Relaxed structures: TiO2

In TiO2, one O atom in 16 was replaced by N, F or Cl. All runs used one cell of 24 atoms, in which the atoms and the lattice relaxed.

N substituting for O in TiO2 (Fd-3m), 1 in 16, spin-polarized, relaxed in PBEsol (VASP):
{"group": "R-3m", "cell": {"a": 11.848, "c": 14.468}, "sites": [["N", "3b", 0, 0, 0.5], ["O", "9d", 0, 0.5, 0.5], ["O", "18f", 0, 0.249, 0], ["O", "18h", 0.0843, 0.1685, 0.6672], ["Ti", "6c", 0, 0, 0.3703], ["Ti", "18h", 0.0013, 0.5007, 0.6249]]}

F substituting for O in TiO2 (Fd-3m), 1 in 16, spin-polarized, relaxed in PBEsol (VASP):
{"group": "R-3m", "cell": {"a": 11.836, "c": 14.57}, "sites": [["F", "3b", 0, 0, 0.5], ["O", "9d", 0, 0.5, 0.5], ["O", "18f", 0, 0.25, 0], ["O", "18h", 0.0832, 0.1663, 0.6683], ["Ti", "6c", 0, 0, 0.3673], ["Ti", "18h", 0.0019, 0.5009, 0.6241]]}

Cl substituting for O in TiO2 (Fd-3m), 1 in 16, spin-polarized, relaxed in PBEsol (VASP):
24
Lattice="-0.0635 -8.1854 0.019 0.0229 -0.0182 8.3311 -8.2626 -0.063 -0.0226" pbc="T T T"
Ti -4.24 -0.055 0.269
O -0.839 -5.208 0.636
O -3.184 -7.023 1.033
O -7.209 -3.02 0.979
O -5.049 -1.07 1.532
Ti -1.956 -5.968 1.842
Ti -6.297 -2.15 2.271
O -2.829 -4.638 2.748
O -1.031 -6.955 3.04
O -5.435 -3.373 3.33
O -7.436 -1.167 3.28
Ti -3.99 -4.164 4.021
Ti -0.284 -8.121 4.21
Cl -4.435 -6.319 4.881
O -1.498 -0.822 5.115
O -3.241 -3.18 5.305
O -7.52 -7.276 5.392
Ti -2.237 -1.994 6.273
Ti -6.287 -6.415 6.355
O -6.926 -4.862 6.981
O -0.944 -2.893 7.148
O -3.292 -1.12 7.457
O -5.579 -7.389 7.678
Ti -8.104 -4.019 8.097
